Relaxed structures: TaMo

Biaxial strain was applied to TaMo in the (001) plane. Positive strain is tensile. Indices refer to the conventional cell of the ordered crystal (Cmmm). On the cubic axes of the simpler crystal in which Mo and Ta aren't told apart, (001) is of the type {110}. The atoms and the rest of the lattice relaxed, so that the only stress is the imposed one.

TaMo (Cmmm), -0.8% biaxial strain in the (001) plane, relaxed in PBE (ABINIT):
{"group": "Cmmm", "cell": {"a": 3.207, "b": 4.633, "c": 4.513}, "sites": [["Mo", "2c", 0, 0.5, 0.5], ["Ta", "2a", 0, 0, 0]]}

TaMo (Cmmm), +0.8% biaxial strain in the (001) plane, relaxed in PBE (ABINIT):
{"group": "Cmmm", "cell": {"a": 3.259, "b": 4.707, "c": 4.442}, "sites": [["Mo", "2c", 0, 0.5, 0.5], ["Ta", "2a", 0, 0, 0]]}

TaMo (Cmmm), +1.6% biaxial strain in the (001) plane, relaxed in PBE (ABINIT):
{"group": "Cmmm", "cell": {"a": 3.285, "b": 4.745, "c": 4.408}, "sites": [["Mo", "2c", 0, 0.5, 0.5], ["Ta", "2a", 0, 0, 0]]}

TaMo (Cmmm), +1.6% biaxial strain in the (001) plane, other dimensions held, relaxed in PBE (ABINIT):
{"group": "Cmmm", "cell": {"a": 3.285, "b": 4.745, "c": 4.477}, "sites": [["Mo", "2c", 0, 0.5, 0.5], ["Ta", "2a", 0, 0, 0]]}
